Relaxed structures: Pb2BiTaO6

Superlattices of Pb2BiTaO6 and Sr2BiTaO6 were built with (100) interfaces. Each has n planes of Pb and then n of Sr, and n was varied. Indices refer to the conventional cell of the ordered crystal (Amm2). Each stands free: its atoms and lattice relaxed, so the two kinds of layer share one in-plane lattice. The two pure crystals are given unstrained, in the same structure.

Sr2BiTaO6 (Amm2), relaxed in PBEsol (GPAW):
{"group": "Amm2", "cell": {"a": 7.686, "b": 6.11, "c": 9.78}, "sites": [["Bi", "2b", 0.5, 0, 0.4987], ["O", "4c", 0.2003, 0, 0.5748], ["O", "4d", 0, 0.2497, 0.8614], ["O", "4e", 0.5, 0.2455, 0.8639], ["Sr", "4c", 0.2536, 0, 0.824], ["Ta", "2a", 0, 0, 0.4671]]}
